Relaxed structures: Ge2SiN4

One point defect at a time was put into Ge2SiN4: Ge vacancy (site 1 of 2); Ge vacancy (site 2 of 2); N interstitial. The perfect cell has 28 atoms. Its lattice was held, and the atoms relaxed.

A neutral Ge vacancy (site 2 of 2) in Ge2SiN4 (Cc), 28-atom cell, spin-polarized, relaxed in PBEsol (VASP):
27
Lattice="3.8532 -2.7331 4.7151 -3.8431 2.7474 4.7151 -3.9026 -5.4804 0" pbc="T T T"
N -2.098 -2.969 0.341
Si -0.459 0.309 1.822
N -3.636 -1.363 2.359
N -0.572 -1.365 2.396
N -3.071 -4.327 2.662
Ge -1.419 -5.148 2.944
Ge -3.416 -2.739 3.56
Ge 2.414 -2.727 3.566
Si -0.501 -1.691 4.128
N -5.055 -2.848 4.396
N 0.805 -2.824 4.497
N -1.122 -5.296 4.724
N -1.984 -2.47 4.748
N -3.063 0.379 4.673
N -0.131 -7.845 4.796
N -0.122 -0.167 4.814
Ge -1.425 0.999 5.229
Ge 0.393 -4.471 5.281
Ge -4.341 0.01 5.892
Si -2.403 -2.41 6.487
N -3.903 -1.547 6.727
N 1.964 -1.544 6.872
N -5.412 -4.118 7.037
N -2.668 -3.931 7.218
N -1.098 -1.477 7.228
Ge 0.51 -2.338 7.579
Si -2.48 -4.393 8.847

A neutral N interstitial in Ge2SiN4 (Cc), 28-atom cell, spin-polarized, relaxed in PBEsol (VASP):
29
Lattice="3.8532 -2.7331 4.7151 -3.8431 2.7474 4.7151 -3.9026 -5.4804 0" pbc="T T T"
N -4.014 -5.255 0.234
N -2.052 -2.921 0.244
Si -0.515 0.337 1.87
N -3.683 -1.338 2.241
N -0.721 -1.31 2.383
N -3.1 -4.254 2.597
Ge -1.455 -5.099 2.764
Ge -3.425 -2.665 3.481
Si -0.485 -1.725 4.04
N 0.843 -2.799 4.35
Si -6.384 -1.742 4.435
N -1.015 -5.237 4.514
N -5 -2.803 4.457
N -1.988 -2.343 4.618
N -3.006 0.321 4.598
N -0.136 -0.247 4.855
Ge 0.473 -4.397 5.17
Ge -1.425 1.022 5.192
Ge -2.402 -5.553 5.628
Ge -4.315 0.104 5.843
Si -2.379 -2.232 6.299
N -2.672 -3.943 6.512
N -3.886 -1.47 6.697
N 1.878 -1.484 6.76
N -5.639 -4.074 6.956
N -1.147 -1.493 7.253
Ge 0.444 -2.345 7.535
N -3.206 -4.473 7.599
Ge -1.293 0.099 8.205
